Relaxed structures: Ta3WN4

The amount of O in Ta3WN4 was varied, by putting it in place of one N atom (next to 3 Ta and 3 W) in cells of 32 and 8 atoms. In each cell the atoms and the lattice relaxed.

Ta3WN4 (P-6m2), relaxed in SCAN (VASP):
{"group": "P-6m2", "cell": {"a": 2.914, "c": 11.444}, "sites": [["N", "2i", "2/3", "1/3", 0.1262], ["N", "2i", "2/3", "1/3", 0.3786], ["Ta", "1a", 0, 0, 0], ["Ta", "2g", 0, 0, 0.2519], ["W", "1b", 0, 0, 0.5]]}

O substituting for N (next to 3 Ta and 3 W) in Ta3WN4 (P-6m2), 6.25% O, relaxed in PBE (VASP):
{"group": "P3m1", "cell": {"a": 5.874, "c": 11.653}, "sites": [["N", "1a", 0, 0, 0.1226], ["N", "1a", 0, 0, 0.6247], ["N", "1a", 0, 0, 0.8757], ["N", "3d", 0.0001, 0.5, 0.1253], ["N", "3d", 0.0012, 0.5006, 0.3809], ["N", "3d", 0.5001, 0.0001, 0.8745], ["N", "3d", 0.5002, 0.0004, 0.6242], ["O", "1a", 0, 0, 0.3466], ["Ta", "1c", "2/3", "1/3", 0.0004], ["Ta", "1c", "2/3", "1/3", 0.2521], ["Ta", "1c", "2/3", "1/3", 0.7502], ["Ta", "3d", 0.1666, 0.3331, 0.7502], ["Ta", "3d", 0.1667, 0.3334, 0.9995], ["Ta", "3d", 0.168, 0.336, 0.248], ["W", "1c", "2/3", "1/3", 0.5015], ["W", "3d", 0.1662, 0.3323, 0.5061]]}

O substituting for N (next to 3 Ta and 3 W) in Ta3WN4 (P-6m2), 25% O, relaxed in PBE (VASP) (doubtful: the result may have an error that comes from the set-up or the analysis):
8
Lattice="2.9222 0 0 -1.4611 2.5307 0 0 0 12.782" pbc="T T T"
N 1.461 0.844 1.387
Ta 0 0 2.869
O 1.461 0.844 4.109
W 0 0 6.975
N 1.461 0.844 8.354
Ta 0 0 9.825
N 1.461 0.844 11.255
Ta 0 0 12.744

O substituting for N (next to 3 Ta and 3 W) in Ta3WN4 (P-6m2), 25% O, relaxed in SCAN (VASP) (doubtful: the result may have an error that comes from the set-up or the analysis):
8
Lattice="2.8901 0 0 -1.445 2.5029 0 0 0 12.5107" pbc="T T T"
N 1.445 0.834 1.389
Ta 0 0 2.859
O 1.445 0.834 4.109
W 0 0 6.751
N 1.445 0.834 8.119
Ta 0 0 9.582
N 1.445 0.834 11.005
Ta 0 0 12.484
